Relaxed structures: CaIrO3

In CaIrO3, one Ir atom in 6 was replaced by Fe or Ta. All runs used one cell of 30 atoms, in which the atoms and the lattice relaxed.

Ta substituting for Ir in CaIrO3 (Cmcm), 1 in 6, spin-polarized, relaxed in PBEsol:
{"group": "C2/m", "cell": {"a": 9.803, "b": 9.403, "c": 7.311, "beta": 90.59}, "sites": [["Ca", "4i", 0.2399, 0, 0.265], ["Ca", "8j", 0.2447, 0.1668, 0.7525], ["Ir", "2d", 0, 0.5, 0.5], ["Ir", "4g", 0, 0.17, 0], ["Ir", "4h", 0, 0.1684, 0.5], ["O", "4i", 0.0781, 0.5, 0.2497], ["O", "4i", 0.1225, 0, 0.9546], ["O", "4i", 0.1257, 0, 0.5531], ["O", "8j", 0.0764, 0.1716, 0.2514], ["O", "8j", 0.1254, 0.3341, 0.5507], ["O", "8j", 0.1327, 0.3439, 0.9438], ["Ta", "2b", 0, 0.5, 0]]}
